Relaxed structures: Cu5ZnO8

One point defect at a time was put into Cu5ZnO8: Cu vacancy (4-fold site); Zn-on-Cu antisite (6-fold site); O interstitial. The perfect cell has 28 atoms. Its lattice was held, and the atoms relaxed.

Cu5ZnO8 (F-43m), spin-polarized, relaxed in r2SCAN:
{"group": "F-43m", "cell": {"a": 8.244}, "sites": [["Cu", "4a", 0, 0, 0], ["Cu", "16e", 0.1252, 0.1252, 0.6252], ["O", "16e", 0.1139, 0.1139, 0.3861], ["O", "16e", 0.135, 0.135, 0.865], ["Zn", "4c", 0.25, 0.25, 0.25]]}

Cu5ZnO8 (F-43m), spin-polarized, relaxed in PBEsol:
{"group": "F-43m", "cell": {"a": 8.236}, "sites": [["Cu", "4a", 0, 0, 0], ["Cu", "16e", 0.1254, 0.1254, 0.3746], ["O", "16e", 0.1139, 0.1139, 0.6139], ["O", "16e", 0.1346, 0.1346, 0.1346], ["Zn", "4d", 0.25, 0.25, 0.75]]}

A neutral Cu vacancy (4-fold site) in Cu5ZnO8 (F-43m), 28-atom cell, spin-polarized, relaxed in r2SCAN:
{"group": "P-4m2", "cell": {"a": 5.829, "c": 8.244}, "sites": [["Cu", "1c", 0.5, 0.5, 0.5], ["Cu", "4j", 0, 0.25, 0.6249], ["Cu", "4k", 0.2478, 0.5, 0.8728], ["O", "4j", 0, 0.2271, 0.3842], ["O", "4j", 0, 0.2847, 0.8583], ["O", "4k", 0.2304, 0.5, 0.6285], ["O", "4k", 0.2759, 0.5, 0.1139], ["Zn", "2g", 0, 0.5, 0.2439]]}

A neutral Cu vacancy (4-fold site) in Cu5ZnO8 (F-43m), 28-atom cell, spin-polarized, relaxed in PBEsol:
{"group": "P-4m2", "cell": {"a": 5.824, "c": 8.236}, "sites": [["Cu", "1c", 0.5, 0.5, 0.5], ["Cu", "4j", 0, 0.2525, 0.623], ["Cu", "4k", 0.2486, 0.5, 0.8723], ["O", "4j", 0, 0.2287, 0.3879], ["O", "4j", 0, 0.2855, 0.8517], ["O", "4k", 0.2321, 0.5, 0.6287], ["O", "4k", 0.2763, 0.5, 0.1148], ["Zn", "2g", 0, 0.5, 0.2471]]}

A neutral Zn-on-Cu antisite (6-fold site) in Cu5ZnO8 (F-43m), 28-atom cell, spin-polarized, relaxed in r2SCAN:
28
Lattice="0 -4.122 -4.122 0 -4.122 4.122 -8.244 0 0" pbc="T T T"
Cu -8.233 -4.102 -4.102
O -5.134 -3.207 -3.207
Zn -3.094 -3.09 -3.09
O -1.016 -2.986 -2.986
Zn -6.199 -2.081 -2.081
O -5.234 -5.237 -1.115
O -1.098 -1.102 -1.102
Cu -7.215 -5.152 -1.03
Cu -1.017 -3.085 -1.02
O -2.981 -2.998 -1.042
O -5.076 -0.954 -0.954
Cu -3.092 -1.028 -1.028
O -0.947 -5.065 -0.943
O -7.302 -3.184 -0.927
Cu -4.095 -4.108 0.014
O -7.302 -5.049 0.938
O -0.919 -3.18 0.942
O -3.205 -0.99 0.918
Cu -1.017 -5.142 1.037
Cu -7.213 -3.088 1.034
Cu -5.163 -1.041 1.021
O -2.981 -5.164 1.124
O -5.254 -3.021 1.101
O -7.148 -1.121 1.119
Zn -2.087 -2.079 2.043
O -7.148 -3.003 3.001
O -3.205 -3.204 3.132
Cu -5.163 -3.101 3.081

A neutral Zn-on-Cu antisite (6-fold site) in Cu5ZnO8 (F-43m), 28-atom cell, spin-polarized, relaxed in PBEsol (doubtful):
28
Lattice="0 -4.1179 -4.1179 0 -4.1179 4.1179 -8.2358 0 0" pbc="T T T"
Cu -8.215 -4.108 -4.108
O -5.132 -3.211 -3.211
Zn -3.091 -3.08 -3.08
O -1.016 -2.976 -2.976
Zn -6.198 -2.084 -2.084
O -5.21 -5.213 -1.096
O -1.089 -1.083 -1.083
Cu -7.219 -5.151 -1.033
O -0.964 -5.073 -0.955
Cu -1.02 -3.082 -1.028
O -2.978 -2.963 -1.026
O -5.078 -0.963 -0.963
Cu -3.092 -1.025 -1.025
O -7.301 -3.185 -0.933
Cu -4.113 -4.11 0.008
O -7.301 -5.051 0.933
O -0.917 -3.187 0.931
O -3.204 -0.993 0.911
Cu -1.02 -5.146 1.036
Cu -7.21 -3.087 1.031
Cu -5.151 -1.04 1.023
O -5.249 -3.005 1.113
O -7.118 -1.116 1.112
O -2.978 -5.144 1.155
Zn -2.084 -2.09 2.027
O -7.118 -3.006 3.002
O -3.204 -3.207 3.125
Cu -5.151 -3.095 3.078

A neutral O interstitial in Cu5ZnO8 (F-43m), 28-atom cell, spin-polarized, relaxed in r2SCAN:
29
Lattice="0 -4.122 -4.122 0 -4.122 4.122 -8.244 0 0" pbc="T T T"
O -3.16 -4.986 -3.22
O -1.144 -2.982 -2.951
Zn -2.003 -6.101 -2.108
O -3.564 -3.496 -1.32
O -5.313 -5.315 -1.175
Cu -7.24 -5.178 -1.068
O -3.158 -7.197 -0.998
O -7.226 -3.198 -0.967
Cu -0.885 -3.014 -0.993
O -0.934 -5.007 -0.934
O -2.738 -2.735 -0.584
Cu -8.232 -8.175 0.056
Cu -4.351 -4.432 0.132
O -5.111 -7.312 0.841
O -7.287 -5.084 0.917
Cu -3.124 -7.194 0.95
Cu -1.007 -5.128 1.039
Cu -7.177 -3.106 1.022
O -0.85 -3.148 0.978
Cu -5.16 -1.046 0.969
O -5.228 -3.035 1.094
O -7.128 -1.123 1.08
O -2.998 -5.253 1.186
Zn -6.156 -6.187 2.038
O -1.016 -5.149 3.014
Cu -5.183 -3.12 3.03
O -7.152 -3.028 2.984
O -5.021 -5.062 3.141
Cu -3.002 -5.003 3.105

A neutral O interstitial in Cu5ZnO8 (F-43m), 28-atom cell, spin-polarized, relaxed in PBEsol (doubtful):
29
Lattice="0 -4.1179 -4.1179 0 -4.1179 4.1179 -8.2358 0 0" pbc="T T T"
O -3.16 -4.951 -3.237
O -1.158 -2.988 -2.955
Zn -2.003 -6.079 -2.129
O -5.32 -5.331 -1.181
O -3.542 -3.515 -1.229
Cu -7.238 -5.166 -1.068
O -7.194 -3.186 -0.977
Cu -0.864 -3.003 -1.018
O -0.937 -4.998 -0.927
O -2.723 -2.717 -0.591
Cu -0.009 -8.179 0.054
Cu -4.421 -4.503 0.223
O -5.036 -7.275 0.836
Cu -3.087 -7.177 0.942
O -7.26 -5.071 0.904
O -0.85 -3.142 0.948
Cu -0.993 -5.113 1.034
Cu -7.175 -3.091 1.027
Cu -5.16 -1.048 0.98
O -5.244 -3.052 1.115
O -7.136 -1.102 1.088
O -3.003 -5.295 1.201
Zn -6.12 -6.175 2.017
O -1.009 -5.149 2.99
Cu -5.177 -3.124 3.032
O -3.166 -3.068 3.038
O -7.174 -3.019 3.007
Cu -3.005 -4.98 3.085
O -5.029 -5.05 3.156
